Relaxed structures: YB2

Biaxial strain was applied to YB2 in the (0001) plane. Positive strain is tensile. The atoms and the rest of the lattice relaxed, so that the only stress is the imposed one.

YB2 (P6/mmm), -2% biaxial strain in the (0001) plane, relaxed in PBE (VASP):
{"group": "P6/mmm", "cell": {"a": 3.23, "c": 3.893}, "sites": [["B", "2d", "1/3", "2/3", 0.5], ["Y", "1a", 0, 0, 0]]}

YB2 (P6/mmm), -2% biaxial strain in the (0001) plane, relaxed in r2SCAN (VASP):
{"group": "P6/mmm", "cell": {"a": 3.235, "c": 3.896}, "sites": [["B", "2d", "1/3", "2/3", 0.5], ["Y", "1a", 0, 0, 0]]}

YB2 (P6/mmm), -1% biaxial strain in the (0001) plane, relaxed in PBE (VASP):
{"group": "P6/mmm", "cell": {"a": 3.263, "c": 3.873}, "sites": [["B", "2d", "1/3", "2/3", 0.5], ["Y", "1a", 0, 0, 0]]}

YB2 (P6/mmm), -1% biaxial strain in the (0001) plane, relaxed in r2SCAN (VASP):
{"group": "P6/mmm", "cell": {"a": 3.268, "c": 3.878}, "sites": [["B", "2d", "1/3", "2/3", 0.5], ["Y", "1a", 0, 0, 0]]}

YB2 (P6/mmm), +1% biaxial strain in the (0001) plane, relaxed in PBE (VASP):
{"group": "P6/mmm", "cell": {"a": 3.329, "c": 3.838}, "sites": [["B", "2d", "1/3", "2/3", 0.5], ["Y", "1a", 0, 0, 0]]}

YB2 (P6/mmm), +1% biaxial strain in the (0001) plane, relaxed in r2SCAN (VASP):
{"group": "P6/mmm", "cell": {"a": 3.334, "c": 3.847}, "sites": [["B", "2d", "1/3", "2/3", 0.5], ["Y", "1a", 0, 0, 0]]}

YB2 (P6/mmm), +2% biaxial strain in the (0001) plane, relaxed in PBE (VASP):
{"group": "P6/mmm", "cell": {"a": 3.362, "c": 3.822}, "sites": [["B", "2d", "1/3", "2/3", 0.5], ["Y", "1a", 0, 0, 0]]}

YB2 (P6/mmm), +2% biaxial strain in the (0001) plane, relaxed in LDA (GPAW):
{"group": "P6/mmm", "cell": {"a": 3.308, "c": 3.76}, "sites": [["B", "2d", "1/3", "2/3", 0.5], ["Y", "1a", 0, 0, 0]]}

YB2 (P6/mmm), +2% biaxial strain in the (0001) plane, relaxed in r2SCAN (VASP):
{"group": "P6/mmm", "cell": {"a": 3.367, "c": 3.832}, "sites": [["B", "2d", "1/3", "2/3", 0.5], ["Y", "1a", 0, 0, 0]]}

YB2 (P6/mmm), +2% biaxial strain in the (0001) plane, other dimensions held, relaxed in PBE (VASP):
{"group": "P6/mmm", "cell": {"a": 3.362, "c": 3.854}, "sites": [["B", "2d", "1/3", "2/3", 0.5], ["Y", "1a", 0, 0, 0]]}

YB2 (P6/mmm), +2% biaxial strain in the (0001) plane, other dimensions held, relaxed in r2SCAN (VASP):
{"group": "P6/mmm", "cell": {"a": 3.367, "c": 3.862}, "sites": [["B", "2d", "1/3", "2/3", 0.5], ["Y", "1a", 0, 0, 0]]}
